Relaxed structures: SrCuO2

One point defect at a time was put into SrCuO2: O vacancy (6-fold site); Li interstitial. The perfect cell has 32 atoms. Its lattice was held, and the atoms relaxed.

A neutral O vacancy (6-fold site) in SrCuO2 (Cmcm), 32-atom cell, relaxed in PBEsol:
31
Lattice="0 0 7.8266 7.1516 0 3.9133 1.7879 8.0132 -3.9133" pbc="T T T"
O 1.806 7.153 -2.939
O 1.83 5.14 -0.978
Cu 5.352 6.94 -0.978
Cu 1.861 7.037 -0.978
O 5.353 7.05 0.832
O 3.596 2.882 0.906
O 1.806 7.153 0.982
Sr 3.524 5.349 1.073
Sr 7.207 5.373 1.079
O 3.545 1.036 2.935
Sr 1.763 2.701 2.935
Sr 5.361 2.675 2.935
O 5.351 5.094 2.935
O 1.761 5.16 2.935
Cu 5.347 6.967 2.935
Cu 1.757 7.06 2.935
Sr 3.524 5.349 4.797
Sr 7.207 5.373 4.791
Cu 3.557 0.957 4.861
Cu 7.168 1.029 4.889
O 7.124 2.929 4.926
O 3.596 2.882 4.964
O 5.353 7.05 5.038
O 3.568 0.816 6.848
O 7.174 0.899 6.848
Sr 5.338 2.506 6.848
Sr 1.826 2.665 6.848
Cu 3.557 0.957 8.836
Cu 7.168 1.029 8.808
O 7.124 2.929 8.77
O 7.165 0.93 10.762

A neutral Li interstitial in SrCuO2 (Cmcm), 32-atom cell, relaxed in PBEsol:
{"group": "P-1", "cell": {"a": 7.827, "b": 8.152, "c": 9.095, "alpha": 88.05, "beta": 64.52, "gamma": 61.31}, "sites": [["Cu", "2i", 0.0816, 0.2079, 0.8697], ["Cu", "2i", 0.1779, 0.2739, 0.1304], ["Cu", "2i", 0.3259, 0.7173, 0.8778], ["Cu", "2i", 0.4252, 0.7781, 0.1241], ["Li", "1c", 0, 0.5, 0], ["O", "2i", 0.0269, 0.335, 0.3646], ["O", "2i", 0.0739, 0.7021, 0.8941], ["O", "2i", 0.1782, 0.786, 0.1129], ["O", "2i", 0.2302, 0.1517, 0.6357], ["O", "2i", 0.2785, 0.8368, 0.3604], ["O", "2i", 0.3026, 0.2454, 0.8941], ["O", "2i", 0.4369, 0.2707, 0.1114], ["O", "2i", 0.4718, 0.6581, 0.643], ["Sr", "2i", 0.0833, 0.9126, 0.6646], ["Sr", "2i", 0.1661, 0.584, 0.333], ["Sr", "2i", 0.3443, 0.4127, 0.6538], ["Sr", "2i", 0.4191, 0.0785, 0.3341]]}
